Crystal record: Y3AgPd8Bi4 (I4/mmm)

Y3AgPd8Bi4 was modelled from YPd2Bi (Fm-3m) by rearranging the Y and Bi atoms into a pattern of space group P4/mmm, then replacing 25% of the Y by Ag in an ordered pattern.

We optimised the atoms and lattice with plane-wave r2SCAN in VASP, keeping the symmetry. For comparison we relaxed it with PBEsol (VASP) and the machine-learned potential PET-MAD-S 1.6.

Computing times, on virtual CPUs of a shared Intel Xeon server
Method | k-points | One run
r2SCAN (VASP) | 5×5×5 | 4.2 min on 4 CPUs
PBEsol (VASP) | 5×5×5 | 3.6 min on 2 CPUs
MS0 (VASP) | 5×5×5 | 9.4 min on 4 CPUs
PET-MAD-S 1.6 | n/a | under 1 s on 1 CPU
One run is the wall time to compute the 16-atom cell from scratch, at fixed geometry with those k-points, plus any analysis of its bands, orbitals and charges, which differs between methods.

The density of states is a broadened average over interpolated bands, and can be 20% or more from the value at the Fermi level itself.

{"space_group": "I4/mmm (No. 139)", "abc_angstrom": [7.158, 7.158, 12.794], "angles": [90, 90, 90], "sites": [["Ag", "2a", 0, 0, 0], ["Y", "4c", 0, 0.5, 0], ["Y", "2b", 0, 0, 0.5], ["Bi", "4e", 0, 0, 0.2413], ["Bi", "4d", 0, 0.5, 0.25], ["Pd", "16m", 0.2556, 0.2556, 0.117]]}

Method | Formation energy (eV/atom) | Volume per atom (Å³) | Bulk modulus (GPa) | Density of states within 0.4 eV of E_F (states/eV per atom)
r2SCAN | −0.516 | 20.49 | n/a | 0.44
PBEsol | −0.522 | 19.81 | n/a | 0.45
PET-MAD-S 1.6 | −0.514 | 20.36 | 92 | n/a

It has no band gap in r2SCAN.

At 0 K, PET-MAD-S 1.6 finds it unstable, with imaginary vibration at the zone centre (down to 30i cm⁻¹). Its r2SCAN energy of mixing from YPd2Bi and AgPd2Bi in the P4/mmm structure is +12 meV/atom.